Computed properties of InBAl2Sb4 (Pm)

InBAl2Sb4 was derived from InGaAl2As4 (Pm; itself made from InAs by substitution) by replacing Ga by B, then replacing As by Sb.

How was it computed?
Structure relaxed by LDA in the program VASP. Also run on that structure: the hybrid PBE0 (VASP) and r2SCAN (VASP). Relaxed separately: the machine-learned potential PET-OMat-S+D3(BJ).

Computing times, on virtual CPUs of a shared server
Method | k-points | One run
LDA (VASP) | 4×6×3 | 85 s on 1 CPU
r2SCAN (VASP) | 4×6×3 | 4.2 min on 1 CPU
PBE0 (VASP) | 3×4×2 | 4.3 min on 4 CPUs
PET-OMat-S+D3(BJ) | n/a | under 1 s on 1 CPU
One run is the wall time to compute the 8-atom cell from scratch, at fixed geometry with those k-points, plus any analysis of its bands, orbitals and charges, which differs between methods.

The PBE0 k-mesh misses a band edge, which was reached by a step of 0.23 eV along the LDA bands.

Where are the atoms?
The crystal is monoclinic (Pm). Its primitive cell in POSCAR format:
InBAl2Sb4
1.0
6.0409 0 0.0002
0 4.1894 0
-0.0128 0 8.4539
Al B Sb In
2 1 4 1
Direct
0.7542 0.5 0.4951
0.249 0 0.2302
0.7408 0.5 0.0049
0.9382 0 0.0105
0.5405 0.5 0.7753
0.016 0 0.4905
0.5143 0.5 0.2227
0.247 0 0.7707

Al has 4 Sb at 2.61 to 2.72 Å; In has 4 Sb at 2.74 to 2.76 Å; B has 4 Sb at 2.29 to 2.41 Å.

What is known of its stability?
At 0 K, LDA finds no imaginary vibration at the zone centre. In LDA it is unstable against its elements.

What does the calculation predict?
Property | Method and value
Band gap (eV) | LDA gives 0.02, PBE0 gives 1.30, r2SCAN gives 0.21
Formation energy (eV/atom) | LDA gives 0.123, PET-OMat-S+D3(BJ) gives 0.162
Volume per atom (Å³) | LDA gives 26.74, PET-OMat-S+D3(BJ) gives 27.31
Bulk modulus (GPa) | LDA gives 61, PET-OMat-S+D3(BJ) gives 57
Shear modulus (GPa) | LDA gives 32, PET-OMat-S+D3(BJ) gives 28
Highest TO phonon at Γ (cm⁻¹) | LDA gives 522, PET-OMat-S+D3(BJ) gives 502